Relaxed structures: In2Se

In In2Se, every In atom was replaced by Cu, Ag, Au or Tl. Each began in the structure of In2Se, and the atoms and the lattice relaxed within its symmetry.

In2Se (P-3m1), relaxed in r2SCAN (VASP):
{"group": "P-3m1", "cell": {"a": 4.177, "c": 5.486}, "sites": [["In", "2d", "1/3", "2/3", 0.3109], ["Se", "1a", 0, 0, 0]]}

In2Se (P-3m1), relaxed in PBEsol (VASP):
{"group": "P-3m1", "cell": {"a": 4.031, "c": 5.595}, "sites": [["In", "2d", "1/3", "2/3", 0.3115], ["Se", "1a", 0, 0, 0]]}

In2Se (P-3m1), relaxed in optPBE-vdW (VASP):
{"group": "P-3m1", "cell": {"a": 4.356, "c": 5.527}, "sites": [["In", "2d", "1/3", "2/3", 0.3025], ["Se", "1a", 0, 0, 0]]}

In2Se (P-3m1), relaxed in r2SCAN+rVV10 (VASP):
{"group": "P-3m1", "cell": {"a": 4.138, "c": 5.458}, "sites": [["In", "2d", "1/3", "2/3", 0.313], ["Se", "1a", 0, 0, 0]]}

In2Se (P-3m1), relaxed in WC (SIESTA):
{"group": "P-3m1", "cell": {"a": 4.158, "c": 5.446}, "sites": [["In", "2d", "1/3", "2/3", 0.3145], ["Se", "1a", 0, 0, 0]]}

Cu2Se (P-3m1), unstable to distortion according to a learned potential, relaxed in r2SCAN (VASP):
{"group": "P-3m1", "cell": {"a": 3.796, "c": 3.761}, "sites": [["Cu", "2d", "1/3", "2/3", 0.3175], ["Se", "1a", 0, 0, 0]]}

Cu2Se (P-3m1), unstable to distortion according to a learned potential, relaxed in PBEsol (VASP):
{"group": "P-3m1", "cell": {"a": 3.772, "c": 3.677}, "sites": [["Cu", "2d", "1/3", "2/3", 0.3225], ["Se", "1a", 0, 0, 0]]}

Cu2Se (P-3m1), unstable to distortion according to a learned potential, relaxed in optPBE-vdW (VASP):
{"group": "P-3m1", "cell": {"a": 3.851, "c": 3.847}, "sites": [["Cu", "2d", "1/3", "2/3", 0.3231], ["Se", "1a", 0, 0, 0]]}

Cu2Se (P-3m1), unstable to distortion according to a learned potential, relaxed in r2SCAN+rVV10 (VASP):
{"group": "P-3m1", "cell": {"a": 3.785, "c": 3.738}, "sites": [["Cu", "2d", "1/3", "2/3", 0.3201], ["Se", "1a", 0, 0, 0]]}

Cu2Se (P-3m1), unstable to distortion according to a learned potential, relaxed in WC (SIESTA):
{"group": "P-3m1", "cell": {"a": 3.843, "c": 3.588}, "sites": [["Cu", "2d", "1/3", "2/3", 0.3343], ["Se", "1a", 0, 0, 0]]}

Ag2Se (P-3m1), unstable to distortion according to a learned potential, relaxed in r2SCAN (VASP):
{"group": "P-3m1", "cell": {"a": 4.255, "c": 3.937}, "sites": [["Ag", "2d", "1/3", "2/3", 0.306], ["Se", "1a", 0, 0, 0]]}

Ag2Se (P-3m1), unstable to distortion according to a learned potential, relaxed in PBEsol (VASP):
{"group": "P-3m1", "cell": {"a": 4.199, "c": 3.833}, "sites": [["Ag", "2d", "1/3", "2/3", 0.3074], ["Se", "1a", 0, 0, 0]]}

Ag2Se (P-3m1), unstable to distortion according to a learned potential, relaxed in optPBE-vdW (VASP):
{"group": "P-3m1", "cell": {"a": 4.301, "c": 4.015}, "sites": [["Ag", "2d", "1/3", "2/3", 0.3078], ["Se", "1a", 0, 0, 0]]}

Ag2Se (P-3m1), unstable to distortion according to a learned potential, relaxed in r2SCAN+rVV10 (VASP):
{"group": "P-3m1", "cell": {"a": 4.242, "c": 3.88}, "sites": [["Ag", "2d", "1/3", "2/3", 0.3082], ["Se", "1a", 0, 0, 0]]}

Ag2Se (P-3m1), unstable to distortion according to a learned potential, relaxed in WC (SIESTA):
{"group": "P-3m1", "cell": {"a": 4.296, "c": 3.71}, "sites": [["Ag", "2d", "1/3", "2/3", 0.3095], ["Se", "1a", 0, 0, 0]]}

Au2Se (P-3m1), unstable to distortion according to a learned potential, relaxed in r2SCAN (VASP):
{"group": "P-3m1", "cell": {"a": 3.801, "c": 4.824}, "sites": [["Au", "2d", "1/3", "2/3", 0.3307], ["Se", "1a", 0, 0, 0]]}

Au2Se (P-3m1), unstable to distortion according to a learned potential, relaxed in PBEsol (VASP):
{"group": "P-3m1", "cell": {"a": 3.749, "c": 4.797}, "sites": [["Au", "2d", "1/3", "2/3", 0.33], ["Se", "1a", 0, 0, 0]]}

Au2Se (P-3m1), unstable to distortion according to a learned potential, relaxed in optPBE-vdW (VASP):
{"group": "P-3m1", "cell": {"a": 3.868, "c": 4.875}, "sites": [["Au", "2d", "1/3", "2/3", 0.3307], ["Se", "1a", 0, 0, 0]]}

Au2Se (P-3m1), unstable to distortion according to a learned potential, relaxed in r2SCAN+rVV10 (VASP):
{"group": "P-3m1", "cell": {"a": 3.776, "c": 4.828}, "sites": [["Au", "2d", "1/3", "2/3", 0.3307], ["Se", "1a", 0, 0, 0]]}

Tl2Se (P-3m1), relaxed in PBEsol (VASP):
{"group": "P-3m1", "cell": {"a": 4.431, "c": 5.436}, "sites": [["Se", "1a", 0, 0, 0], ["Tl", "2d", "1/3", "2/3", 0.2924]]}

Tl2Se (P-3m1), relaxed in optPBE-vdW (VASP):
{"group": "P-3m1", "cell": {"a": 4.537, "c": 5.89}, "sites": [["Se", "1a", 0, 0, 0], ["Tl", "2d", "1/3", "2/3", 0.2809]]}

Tl2Se (P-3m1), relaxed in r2SCAN+rVV10 (VASP):
{"group": "P-3m1", "cell": {"a": 4.456, "c": 5.522}, "sites": [["Se", "1a", 0, 0, 0], ["Tl", "2d", "1/3", "2/3", 0.2922]]}

Tl2Se (P-3m1), relaxed in WC (SIESTA):
{"group": "P-3m1", "cell": {"a": 4.483, "c": 5.407}, "sites": [["Se", "1a", 0, 0, 0], ["Tl", "2d", "1/3", "2/3", 0.2958]]}

Tl2Se (P-3m1), held on the lattice of In2Se, relaxed in r2SCAN (VASP):
{"group": "P-3m1", "cell": {"a": 4.178, "c": 5.484}, "sites": [["Se", "1a", 0, 0, 0], ["Tl", "2d", "1/3", "2/3", 0.3043]]}

Tl2Se (P-3m1), held on the lattice of In2Se, relaxed in PBEsol (VASP):
{"group": "P-3m1", "cell": {"a": 4.03, "c": 5.595}, "sites": [["Se", "1a", 0, 0, 0], ["Tl", "2d", "1/3", "2/3", 0.3071]]}

Tl2Se (P-3m1), held on the lattice of In2Se, relaxed in optPBE-vdW (VASP):
{"group": "P-3m1", "cell": {"a": 4.353, "c": 5.533}, "sites": [["Se", "1a", 0, 0, 0], ["Tl", "2d", "1/3", "2/3", 0.2983]]}

Tl2Se (P-3m1), held on the lattice of In2Se, relaxed in r2SCAN+rVV10 (VASP):
{"group": "P-3m1", "cell": {"a": 4.134, "c": 5.467}, "sites": [["Se", "1a", 0, 0, 0], ["Tl", "2d", "1/3", "2/3", 0.3071]]}

Tl2Se (P-3m1), held on the lattice of In2Se, relaxed in WC (SIESTA):
{"group": "P-3m1", "cell": {"a": 4.158, "c": 5.445}, "sites": [["Se", "1a", 0, 0, 0], ["Tl", "2d", "1/3", "2/3", 0.3091]]}
